Monoclinic Pb3GeSi4C4Sn4 from first principles

Pb3GeSi4C4Sn4 was built from GeSiCSn (I212121; itself made from SiGe by substitution) by replacing 75% of the Ge by Pb in an ordered pattern.

Method
The geometry is from r2SCAN (VASP, 520 eV cutoff) under symmetry constraints. Values from PBEsol (VASP) and the machine-learned potential SevenNet-0 follow a separate relaxation.

Computing times, on virtual CPUs of a shared Intel Xeon server
Method | k-points | One run
r2SCAN (VASP) | 6×6×5 | not given
r2SCAN (GPAW) | 6×6×5 | 8.1 min on 8 CPUs
PBEsol (VASP) | 6×6×5 | not given
SevenNet-0 | n/a | under 1 s on 1 CPU
One run is the wall time to compute the 16-atom cell from scratch, at fixed geometry with those k-points, plus any analysis of its bands, orbitals and charges, which differs between methods.

The formation energy's elemental references include diamond-cubic C. The density of states is a broadened average over interpolated bands, and can be 20% or more from the value at the Fermi level itself.

Structure
The crystal is monoclinic (C2). Its primitive cell in POSCAR format:
Pb3GeSi4C4Sn4
1.0
2.8118 -2.6769 -5.3265
-2.8118 2.6769 -5.3265
5.6777 5.4097 0
C Si Pb Ge Sn
4 4 3 1 4
Direct
0.7215 0.4732 0.1323
0.2232 0.9715 0.6177
0.2758 0.5258 0.375
0.7756 0.0256 0.875
0.5787 0.4099 0.3281
0.0766 0.9269 0.819
0.1599 0.8287 0.4219
0.6769 0.3266 0.931
0.2384 0.9829 0.1215
0.7329 0.4884 0.6285
0.2613 0.5113 0.875
0.7648 0.0148 0.375
0.0721 0.4254 0.1793
0.5815 0.9354 0.66
0.6854 0.8315 0.09
0.1754 0.3221 0.5707

Properties
Method | Formation energy (eV/atom) | Volume per atom (Å³) | Density of states within 0.4 eV of E_F (states/eV per atom)
r2SCAN | 0.552 | 20.25 | 0.14
PBEsol | 0.549 | 19.99 | 0.19
SevenNet-0 | 0.559 | 20.76 | n/a

It has no band gap in r2SCAN.

Stability
At 0 K, SevenNet-0 finds a vibration that is very soft or unstable. In r2SCAN it is unstable against its elements.